Relaxed structures: TaMo

In TaMo, one Ta atom in 16 was replaced by Zr, Nb or Hf. All runs used one cell of 32 atoms, in which the atoms and the lattice relaxed.

Zr substituting for Ta in TaMo (Pm-3m), 1 in 16, relaxed in PBEsol (Quantum ESPRESSO):
{"group": "Fm-3m", "cell": {"a": 12.807}, "sites": [["Mo", "32f", 0.1248, 0.1248, 0.3752], ["Mo", "32f", 0.1262, 0.1262, 0.1262], ["Ta", "4b", 0, 0, 0.5], ["Ta", "8c", 0.25, 0.25, 0.25], ["Ta", "24d", 0, 0.25, 0.25], ["Ta", "24e", 0, 0, 0.251], ["Zr", "4a", 0, 0, 0]]}

Nb substituting for Ta in TaMo (Pm-3m), 1 in 16, relaxed in PBEsol (Quantum ESPRESSO):
{"group": "Fm-3m", "cell": {"a": 12.786}, "sites": [["Mo", "32f", 0.1249, 0.1249, 0.1249], ["Mo", "32f", 0.1251, 0.1251, 0.3749], ["Nb", "4a", 0, 0, 0], ["Ta", "4b", 0, 0, 0.5], ["Ta", "8c", 0.25, 0.25, 0.25], ["Ta", "24d", 0, 0.25, 0.25], ["Ta", "24e", 0, 0, 0.2505]]}

Hf substituting for Ta in TaMo (Pm-3m), 1 in 16, relaxed in PBEsol (Quantum ESPRESSO):
{"group": "Fm-3m", "cell": {"a": 12.803}, "sites": [["Hf", "4a", 0, 0, 0], ["Mo", "32f", 0.1247, 0.1247, 0.3753], ["Mo", "32f", 0.1262, 0.1262, 0.1262], ["Ta", "4b", 0, 0, 0.5], ["Ta", "8c", 0.25, 0.25, 0.25], ["Ta", "24d", 0, 0.25, 0.25], ["Ta", "24e", 0, 0, 0.2503]]}
